Relaxed structures from a DFT study of B on Al's site in AlAs (F-43m)

They can include metastable forms and reference structures, such as a clean host or a free molecule. Learned potentials proposed many of the starting structures, and made any amorphous part.

A periodic cell (Al26As27B), relaxed in r2SCAN with forces of up to 0.11 eV/Å left:
54
Lattice="-8.5181 0 8.5181 0 8.5181 8.5181 -8.5181 8.5181 0" pbc="T T T"
Al -2.799 2.799 0.014
Al -5.716 5.716 0.006
Al -2.8 0.011 2.8
Al -5.676 2.844 2.842
Al -0.012 2.798 2.799
Al -8.511 5.715 2.803
Al -2.841 5.679 2.843
Al -5.717 8.51 2.8
As -4.259 4.263 4.26
As -7.099 7.101 4.263
As -9.938 9.939 4.264
Al -5.716 0.011 5.718
Al -8.506 2.799 5.72
Al -2.84 2.844 5.677
Al -5.675 5.68 5.676
Al -0.006 5.716 5.718
Al -8.516 8.517 5.683
Al -2.799 8.509 5.718
As -7.098 4.265 7.098
As -9.937 7.101 7.099
As -4.263 7.101 7.1
As -12.772 9.94 7.098
As -7.098 9.941 7.098
As -9.935 12.775 7.1
Al -5.718 2.799 8.506
Al -8.516 5.682 8.518
Al -2.801 5.716 8.511
Al -11.354 8.517 8.519
Al -5.683 8.517 8.517
Al -8.517 11.353 8.52
B -8.517 17.026 8.52
As -15.772 9.789 9.78
As -9.79 15.772 9.789
As -9.936 4.267 9.938
As -12.773 7.1 9.937
As -7.098 7.101 9.939
As -9.938 9.94 9.938
As -4.264 9.939 9.938
As -12.777 12.781 9.931
As -7.098 12.776 9.937
Al -8.518 8.518 11.354
Al -11.361 11.361 11.36
Al -14.193 14.195 11.362
As -9.935 7.1 12.773
As -12.777 9.932 12.778
As -7.098 9.939 12.774
As -15.625 12.78 12.777
As -9.931 12.779 12.777
As -12.775 15.627 12.777
Al -14.194 11.362 14.194
Al -11.36 14.195 14.195
As -12.776 12.779 15.625
As -9.781 9.788 15.776
As -15.764 15.774 15.766

A periodic cell (Al26As27B, charge -2), relaxed in r2SCAN with forces of up to 0.13 eV/Å left:
54
Lattice="-8.5181 0 8.5181 0 8.5181 8.5181 -8.5181 8.5181 0" pbc="T T T"
Al -2.787 2.779 0.023
B -8.493 8.494 0.018
Al -8.545 5.736 2.807
Al -8.524 11.303 2.794
Al -5.667 2.848 2.857
As -9.962 9.941 4.242
As -4.249 4.285 4.267
As -7.096 7.113 4.263
Al -8.487 2.786 5.74
Al -2.833 2.848 5.682
Al -5.667 5.692 5.69
Al -8.528 8.533 5.668
As -7.086 4.279 7.11
As -9.938 7.104 7.095
As -4.25 7.121 7.111
As -7.099 9.947 7.109
As -12.777 9.957 7.082
As -9.938 12.814 7.107
Al -14.216 5.742 8.49
Al -8.508 5.685 8.526
Al -11.364 8.535 8.506
Al -5.66 8.534 8.542
Al -14.234 11.302 8.52
Al -8.508 11.384 8.527
Al -11.325 14.272 8.574
As -15.773 9.803 9.781
As -9.778 15.813 9.788
As -9.933 4.277 9.942
As -12.771 7.122 9.938
As -9.926 9.948 9.94
As -12.773 12.776 9.928
As -7.084 7.105 9.956
As -4.251 9.959 9.966
As -7.082 12.809 9.952
Al -14.233 8.533 11.318
Al -11.329 16.961 11.3
Al -11.354 5.691 11.359
Al -8.493 8.534 11.378
Al -11.354 11.366 11.364
Al -14.168 14.192 11.378
As -9.925 7.115 12.786
As -12.766 9.94 12.789
As -7.066 9.946 12.804
As -15.629 12.777 12.782
As -9.914 12.773 12.79
As -12.773 15.637 12.781
Al -14.188 11.365 14.204
Al -11.375 14.193 14.187
Al -16.991 14.262 14.245
Al -11.299 8.528 14.259
Al -14.22 16.968 14.255
As -12.764 12.772 15.639
As -9.752 9.797 15.794
As -15.754 15.814 15.78

A periodic cell (Al26As27B, charge -1, net moment 1 μB), relaxed in r2SCAN with forces of up to 0.16 eV/Å left:
54
Lattice="-8.5181 0 8.5181 0 8.5181 8.5181 -8.5181 8.5181 0" pbc="T T T"
Al -2.787 2.785 0.02
B -8.506 8.501 0.007
Al -5.674 2.842 2.844
Al -0.005 2.791 2.796
As -9.951 9.938 4.248
As -4.255 4.272 4.262
As -7.102 7.107 4.26
Al -8.496 2.786 5.731
Al -5.673 5.69 5.681
Al -8.526 8.528 5.674
Al -2.786 8.518 5.734
Al -11.35 11.362 5.68
As -7.091 4.273 7.101
As -9.938 7.1 7.099
As -4.255 7.107 7.111
As -12.781 9.943 7.085
As -7.097 9.945 7.1
As -9.936 12.799 7.103
Al -8.511 5.686 8.523
Al -11.358 8.531 8.51
Al -5.67 8.53 8.532
Al -14.238 11.308 8.513
Al -8.513 11.373 8.521
Al -11.313 14.256 8.556
As -15.774 9.798 9.778
As -9.787 15.804 9.792
As -9.934 4.273 9.942
As -12.772 7.108 9.934
As -7.088 7.102 9.948
As -9.932 9.946 9.941
As -12.778 12.775 9.931
As -7.091 12.796 9.942
As -4.248 9.94 9.957
Al -14.239 8.521 11.313
Al -8.54 14.25 11.317
Al -11.318 16.978 11.315
Al -11.352 5.69 11.362
Al -8.501 8.531 11.369
Al -11.354 11.368 11.367
Al -14.178 14.195 11.375
As -9.924 7.108 12.783
As -12.771 9.931 12.782
As -7.074 9.939 12.793
As -15.625 12.776 12.777
As -9.917 12.774 12.791
As -12.774 15.629 12.779
Al -14.187 11.368 14.199
Al -11.368 14.196 14.187
Al -17.003 14.253 14.244
Al -14.23 16.98 14.244
As -12.764 12.774 15.636
As -9.763 9.79 15.79
As -15.761 15.805 15.767
Al -14.234 14.254 17.012

A periodic cell (Al63As64B), relaxed in r2SCAN:
128
Lattice="-11.3574 0 11.3574 0 11.3574 11.3574 -11.3574 11.3574 0" pbc="T T T"
Al -2.783 2.781 0.011
Al -5.678 5.677 -0.001
Al -8.573 8.571 0.01
Al -2.784 0.01 2.784
Al -5.678 2.838 2.84
Al -0.01 2.781 2.784
Al -8.518 5.677 2.84
Al -2.839 5.676 2.839
Al -5.678 8.517 2.839
Al -11.347 8.571 2.785
Al -8.574 11.347 2.783
As -4.259 4.259 4.259
As -7.099 7.099 4.259
As -9.938 9.939 4.261
As -12.776 12.775 4.263
Al -8.517 2.837 5.679
Al -2.84 2.838 5.679
Al -11.358 5.677 5.679
Al -5.679 5.677 5.679
Al 0.001 5.677 5.678
Al -8.518 8.517 5.679
Al -2.839 8.516 5.679
Al -11.356 11.355 5.681
Al -5.679 11.356 5.679
As -7.099 4.259 7.099
As -9.941 7.1 7.101
As -4.259 7.099 7.098
As -12.78 9.935 7.096
As -7.1 9.94 7.1
As -15.615 12.774 7.1
As -9.934 12.78 7.095
As -12.775 15.614 7.099
Al -5.679 2.838 8.517
Al -8.518 5.677 8.519
Al -2.84 5.677 8.517
Al -11.36 8.518 8.52
Al -5.679 8.517 8.519
Al -14.195 11.354 8.52
Al -8.52 11.358 8.52
Al -11.355 14.194 8.519
Al -8.573 0.009 8.574
Al -11.347 2.781 8.574
Al -0.01 8.571 8.573
Al -2.782 11.346 8.574
As -9.94 4.26 9.939
As -12.78 7.095 9.935
As -7.101 7.1 9.941
As -15.619 9.935 9.935
As -9.938 9.938 9.938
As -4.261 9.939 9.938
As -18.453 12.776 9.938
As -12.777 12.777 9.938
As -7.095 12.78 9.934
As -15.615 15.614 9.94
As -9.935 15.619 9.935
As -12.777 18.452 9.938
Al -8.574 2.781 11.347
Al -2.784 8.571 11.346
Al -11.357 5.679 11.357
Al -5.679 5.677 11.358
Al -14.195 8.518 11.355
Al -8.52 8.518 11.36
Al -17.034 11.356 11.358
Al -11.357 11.356 11.357
Al -5.682 11.355 11.357
Al -14.196 14.194 11.36
Al -8.519 14.194 11.355
Al -11.357 17.032 11.358
B -11.357 22.707 11.358
As -21.455 12.619 12.617
As -12.622 21.451 12.621
As -12.775 4.26 12.775
As -15.614 7.1 12.774
As -9.935 7.095 12.78
As -18.454 9.938 12.776
As -12.777 9.938 12.777
As -7.096 9.935 12.78
As -15.62 12.78 12.78
As -9.938 12.777 12.777
As -4.263 12.775 12.776
As -18.485 15.587 12.765
As -12.78 15.619 12.78
As -7.1 15.614 12.775
As -15.588 18.484 12.766
As -9.938 18.453 12.777
Al -11.355 8.518 14.195
Al -14.195 11.359 14.195
Al -8.52 11.354 14.195
Al -17.046 14.196 14.197
Al -11.36 14.194 14.196
Al -19.875 17.025 14.197
Al -14.197 17.044 14.197
Al -17.027 19.874 14.197
As -12.774 7.099 15.614
As -15.614 9.94 15.615
As -9.936 9.935 15.619
As -18.485 12.766 15.588
As -12.781 12.78 15.619
As -7.1 12.774 15.614
As -21.307 15.588 15.587
As -15.617 15.617 15.616
As -9.94 15.614 15.615
As -18.456 18.456 15.616
As -12.767 18.484 15.588
As -15.588 21.305 15.587
Al -11.358 11.357 17.034
Al -19.875 14.197 17.027
Al -14.197 14.196 17.046
Al -17.036 17.035 17.036
Al -19.875 19.874 17.045
Al -14.197 19.874 17.027
Al -17.036 22.711 17.036
As -12.776 9.938 18.453
As -15.588 12.765 18.485
As -9.938 12.776 18.453
As -18.456 15.617 18.456
As -12.766 15.588 18.485
As -21.306 18.485 18.484
As -15.617 18.456 18.456
As -18.485 21.305 18.485
Al -17.026 14.197 19.875
Al -19.876 17.044 19.875
Al -14.198 17.025 19.875
Al -17.045 19.874 19.875
As -15.588 15.587 21.307
As -18.485 18.484 21.305
As -12.618 12.618 21.455
As -21.452 21.451 21.452

A periodic cell (Al26As27B), relaxed in HSE06:
54
Lattice="-8.5181 0 8.5181 0 8.5181 8.5181 -8.5181 8.5181 0" pbc="T T T"
Al -2.793 2.795 0.003
Al -5.716 5.719 0.003
Al -2.799 0.009 2.8
Al -5.677 2.841 2.841
Al -0.002 2.797 2.795
Al -8.517 5.719 2.801
As -4.258 4.264 4.259
As -7.095 7.102 4.256
As -9.934 9.942 4.26
Al -5.719 0.01 5.72
Al -8.515 2.795 5.726
Al -2.839 2.841 5.679
Al -5.678 5.68 5.678
Al -0.001 5.719 5.718
Al -8.515 8.516 5.68
As -7.099 4.263 7.098
As -9.941 7.096 7.094
As -4.256 7.103 7.095
As -12.774 9.941 7.102
As -7.093 9.944 7.094
As -9.937 12.781 7.099
Al -5.724 2.796 8.513
Al -8.518 5.678 8.519
Al -2.801 5.719 8.516
Al -11.354 8.515 8.521
Al -5.678 8.516 8.517
Al -8.518 11.354 8.519
B -8.514 17.015 8.521
As -15.778 9.785 9.775
As -9.792 15.773 9.789
As -9.938 4.261 9.938
As -12.779 7.104 9.941
As -7.094 7.097 9.941
As -9.942 9.944 9.944
As -4.26 9.943 9.935
As -12.776 12.778 9.925
As -7.099 12.781 9.938
Al -14.24 8.523 11.314
Al -11.356 5.68 11.358
Al -8.52 8.515 11.357
Al -11.364 11.364 11.365
Al -14.188 14.189 11.364
As -9.942 7.104 12.781
As -12.777 9.926 12.777
As -7.102 9.943 12.776
As -15.628 12.779 12.778
As -9.923 12.779 12.777
As -12.778 15.632 12.778
Al -11.313 8.524 14.243
Al -14.188 11.363 14.19
Al -11.364 14.189 14.19
As -12.778 12.78 15.63
As -9.773 9.781 15.782
As -15.762 15.771 15.764

A periodic cell (Al26As27B, charge -1, net moment 1 μB), relaxed in HSE06:
54
Lattice="-8.5181 0 8.5181 0 8.5181 8.5181 -8.5181 8.5181 0" pbc="T T T"
Al -2.787 2.785 0.02
B -8.506 8.501 0.007
Al -5.674 2.842 2.844
Al -0.005 2.791 2.796
As -9.951 9.938 4.248
As -4.255 4.272 4.262
As -7.102 7.107 4.26
Al -8.496 2.786 5.731
Al -5.673 5.69 5.681
Al -8.526 8.528 5.674
Al -2.786 8.518 5.734
Al -11.35 11.362 5.68
As -7.091 4.273 7.101
As -9.938 7.1 7.099
As -4.255 7.107 7.111
As -12.781 9.943 7.085
As -7.097 9.945 7.1
As -9.936 12.799 7.103
Al -8.511 5.686 8.523
Al -11.358 8.531 8.51
Al -5.67 8.53 8.532
Al -14.238 11.308 8.513
Al -8.513 11.373 8.521
Al -11.313 14.256 8.556
As -15.774 9.798 9.778
As -9.787 15.804 9.792
As -9.934 4.273 9.942
As -12.772 7.108 9.934
As -7.088 7.102 9.948
As -9.932 9.946 9.941
As -12.778 12.775 9.931
As -7.091 12.796 9.942
As -4.248 9.94 9.957
Al -14.239 8.521 11.313
Al -8.54 14.25 11.317
Al -11.318 16.978 11.315
Al -11.352 5.69 11.362
Al -8.501 8.531 11.369
Al -11.354 11.368 11.367
Al -14.178 14.195 11.375
As -9.924 7.108 12.783
As -12.771 9.931 12.782
As -7.074 9.939 12.793
As -15.625 12.776 12.777
As -9.917 12.774 12.791
As -12.774 15.629 12.779
Al -14.187 11.368 14.199
Al -11.368 14.196 14.187
Al -17.003 14.253 14.244
Al -14.23 16.98 14.244
As -12.764 12.774 15.636
As -9.763 9.79 15.79
As -15.761 15.805 15.767
Al -14.234 14.254 17.012

A periodic cell (Al26As27B, charge -2), relaxed in HSE06:
54
Lattice="-8.5181 0 8.5181 0 8.5181 8.5181 -8.5181 8.5181 0" pbc="T T T"
Al -2.787 2.779 0.023
B -8.493 8.494 0.018
Al -8.545 5.736 2.807
Al -8.524 11.303 2.794
Al -5.667 2.848 2.857
As -9.962 9.941 4.242
As -4.249 4.285 4.267
As -7.096 7.113 4.263
Al -8.487 2.786 5.74
Al -2.833 2.848 5.682
Al -5.667 5.692 5.69
Al -8.528 8.533 5.668
As -7.086 4.279 7.11
As -9.938 7.104 7.095
As -4.25 7.121 7.111
As -7.099 9.947 7.109
As -12.777 9.957 7.082
As -9.938 12.814 7.107
Al -14.216 5.742 8.49
Al -8.508 5.685 8.526
Al -11.364 8.535 8.506
Al -5.66 8.534 8.542
Al -14.234 11.302 8.52
Al -8.508 11.384 8.527
Al -11.325 14.272 8.574
As -15.773 9.803 9.781
As -9.778 15.813 9.788
As -9.933 4.277 9.942
As -12.771 7.122 9.938
As -9.926 9.948 9.94
As -12.773 12.776 9.928
As -7.084 7.105 9.956
As -4.251 9.959 9.966
As -7.082 12.809 9.952
Al -14.233 8.533 11.318
Al -11.329 16.961 11.3
Al -11.354 5.691 11.359
Al -8.493 8.534 11.378
Al -11.354 11.366 11.364
Al -14.168 14.192 11.378
As -9.925 7.115 12.786
As -12.766 9.94 12.789
As -7.066 9.946 12.804
As -15.629 12.777 12.782
As -9.914 12.773 12.79
As -12.773 15.637 12.781
Al -14.188 11.365 14.204
Al -11.375 14.193 14.187
Al -16.991 14.262 14.245
Al -11.299 8.528 14.259
Al -14.22 16.968 14.255
As -12.764 12.772 15.639
As -9.752 9.797 15.794
As -15.754 15.814 15.78

A periodic cell (Al26As27B), relaxed in DD-RSH-CAM:
54
Lattice="-8.5181 0 8.5181 0 8.5181 8.5181 -8.5181 8.5181 0" pbc="T T T"
Al -2.793 2.794 0.002
Al -5.717 5.719 0.002
Al -2.799 0.008 2.8
Al -5.678 2.841 2.841
Al -0.001 2.796 2.794
Al -8.518 5.719 2.801
As -4.258 4.264 4.259
As -7.095 7.103 4.256
As -9.934 9.942 4.26
Al -5.719 0.009 5.72
Al -8.516 2.795 5.726
Al -2.839 2.841 5.679
Al -5.678 5.679 5.678
Al 0 5.719 5.718
Al -8.515 8.516 5.68
As -7.099 4.263 7.098
As -9.941 7.096 7.094
As -4.256 7.103 7.095
As -12.774 9.942 7.102
As -7.093 9.944 7.094
As -9.937 12.782 7.099
Al -5.724 2.796 8.514
Al -8.518 5.678 8.519
Al -2.801 5.719 8.517
Al -11.354 8.515 8.521
Al -5.678 8.516 8.517
Al -8.518 11.354 8.519
B -8.514 17.015 8.521
As -15.778 9.786 9.775
As -9.792 15.773 9.79
As -9.938 4.261 9.938
As -12.78 7.104 9.942
As -7.094 7.097 9.941
As -9.942 9.945 9.944
As -4.259 9.943 9.935
As -12.776 12.778 9.925
As -7.099 12.781 9.938
Al -14.241 8.524 11.314
Al -11.356 5.68 11.358
Al -8.52 8.515 11.357
Al -11.364 11.364 11.366
Al -14.188 14.189 11.365
As -9.942 7.104 12.782
As -12.777 9.927 12.777
As -7.102 9.943 12.776
As -15.627 12.779 12.779
As -9.923 12.779 12.777
As -12.778 15.632 12.778
Al -11.313 8.525 14.243
Al -14.188 11.363 14.19
Al -11.364 14.189 14.19
As -12.778 12.78 15.63
As -9.772 9.781 15.782
As -15.762 15.772 15.764

A periodic cell (Al26As27B, charge -1, net moment 1 μB), relaxed in DD-RSH-CAM:
54
Lattice="-8.5181 0 8.5181 0 8.5181 8.5181 -8.5181 8.5181 0" pbc="T T T"
Al -2.787 2.785 0.02
B -8.506 8.501 0.007
Al -5.674 2.842 2.844
Al -0.005 2.791 2.796
As -9.951 9.938 4.248
As -4.255 4.272 4.262
As -7.102 7.107 4.26
Al -8.496 2.786 5.731
Al -5.673 5.69 5.681
Al -8.526 8.528 5.674
Al -2.786 8.518 5.734
Al -11.35 11.362 5.68
As -7.091 4.273 7.101
As -9.938 7.1 7.099
As -4.255 7.107 7.111
As -12.781 9.943 7.085
As -7.097 9.945 7.1
As -9.936 12.799 7.103
Al -8.511 5.686 8.523
Al -11.358 8.531 8.51
Al -5.67 8.53 8.532
Al -14.238 11.308 8.513
Al -8.513 11.373 8.521
Al -11.313 14.256 8.556
As -15.774 9.798 9.778
As -9.787 15.804 9.792
As -9.934 4.273 9.942
As -12.772 7.108 9.934
As -7.088 7.102 9.948
As -9.932 9.946 9.941
As -12.778 12.775 9.931
As -7.091 12.796 9.942
As -4.248 9.94 9.957
Al -14.239 8.521 11.313
Al -8.54 14.25 11.317
Al -11.318 16.978 11.315
Al -11.352 5.69 11.362
Al -8.501 8.531 11.369
Al -11.354 11.368 11.367
Al -14.178 14.195 11.375
As -9.924 7.108 12.783
As -12.771 9.931 12.782
As -7.074 9.939 12.793
As -15.625 12.776 12.777
As -9.917 12.774 12.791
As -12.774 15.629 12.779
Al -14.187 11.368 14.199
Al -11.368 14.196 14.187
Al -17.003 14.253 14.244
Al -14.23 16.98 14.244
As -12.764 12.774 15.636
As -9.763 9.79 15.79
As -15.761 15.805 15.767
Al -14.234 14.254 17.012

A periodic cell (Al26As27B, charge -2), relaxed in DD-RSH-CAM:
54
Lattice="-8.5181 0 8.5181 0 8.5181 8.5181 -8.5181 8.5181 0" pbc="T T T"
Al -2.787 2.779 0.023
B -8.493 8.494 0.018
Al -8.545 5.736 2.807
Al -8.524 11.303 2.794
Al -5.667 2.848 2.857
As -9.962 9.941 4.242
As -4.249 4.285 4.267
As -7.096 7.113 4.263
Al -8.487 2.786 5.74
Al -2.833 2.848 5.682
Al -5.667 5.692 5.69
Al -8.528 8.533 5.668
As -7.086 4.279 7.11
As -9.938 7.104 7.095
As -4.25 7.121 7.111
As -7.099 9.947 7.109
As -12.777 9.957 7.082
As -9.938 12.814 7.107
Al -14.216 5.742 8.49
Al -8.508 5.685 8.526
Al -11.364 8.535 8.506
Al -5.66 8.534 8.542
Al -14.234 11.302 8.52
Al -8.508 11.384 8.527
Al -11.325 14.272 8.574
As -15.773 9.803 9.781
As -9.778 15.813 9.788
As -9.933 4.277 9.942
As -12.771 7.122 9.938
As -9.926 9.948 9.94
As -12.773 12.776 9.928
As -7.084 7.105 9.956
As -4.251 9.959 9.966
As -7.082 12.809 9.952
Al -14.233 8.533 11.318
Al -11.329 16.961 11.3
Al -11.354 5.691 11.359
Al -8.493 8.534 11.378
Al -11.354 11.366 11.364
Al -14.168 14.192 11.378
As -9.925 7.115 12.786
As -12.766 9.94 12.789
As -7.066 9.946 12.804
As -15.629 12.777 12.782
As -9.914 12.773 12.79
As -12.773 15.637 12.781
Al -14.188 11.365 14.204
Al -11.375 14.193 14.187
Al -16.991 14.262 14.245
Al -11.299 8.528 14.259
Al -14.22 16.968 14.255
As -12.764 12.772 15.639
As -9.752 9.797 15.794
As -15.754 15.814 15.78
